Computed properties of Rb2LaLuS4 (C2/m)

This crystal was modelled from Cs2LaLuS4 (C2/m; itself made from CsLaS2 by substitution) by replacing Cs by Rb.

Method
We optimised the atoms and lattice with plane-wave PBE in VASP, keeping the symmetry. We then ran the hybrid HSE06@PBE (GPAW) on the result. For comparison we relaxed it with the machine-learned potential MACE-MPA-0.

Computing times, on virtual CPUs of a shared server
Method | k-points | One run
PBE (VASP) | 6×3×6 | not given
r2SCAN (VASP) | 6×3×6 | not given
HSE06@PBE (GPAW) | 3×2×3 | 6.8 min on 2 CPUs
MACE-MPA-0 | n/a | under 1 s on 1 CPU
One run is the wall time to compute the 8-atom cell from scratch, at fixed geometry with those k-points, plus any analysis of its bands, orbitals and charges, which differs between methods.

The HSE06@PBE k-mesh misses a band edge, which was reached by a step of 0.09 eV along the PBE bands. The formation energy's elemental references include the S8 molecule.

Structure
data_Rb2LaLuS4
_symmetry_space_group_name_H-M 'C2/m'
_symmetry_Int_Tables_number 12
_cell_length_a 15.535
_cell_length_b 4.157
_cell_length_c 7.217
_cell_angle_alpha 90
_cell_angle_beta 99.01
_cell_angle_gamma 90
loop_
_atom_site_label
_atom_site_fract_x
_atom_site_fract_y
_atom_site_fract_z
S1 0.0983 0 0.8491
S2 0.5944 0 0.3798
Rb1 0.2478 0 0.2537
La1 0 0.5 0
Lu1 0 0 0.5

Properties
Property | Method and value
Band gap (eV) | PBE gives 2.45, HSE06@PBE gives 3.38
Formation energy (eV/atom) | PBE gives −1.855, MACE-MPA-0 gives −1.859
Volume per atom (Å³) | PBE gives 28.77, MACE-MPA-0 gives 28.78
Bulk modulus (GPa) | MACE-MPA-0 gives 38
Harmonic-mean hole mass (m_e) | PBE gives 0.67

In PBE the gap is indirect; the valence edge is mainly S p; the conduction edge is mainly La d and Lu d. PBE in the program GPAW has no result, as it didn't converge within the allowed steps.

Stability
At 0 K, MACE-MPA-0 finds no imaginary vibration in a supercell of 16 atoms.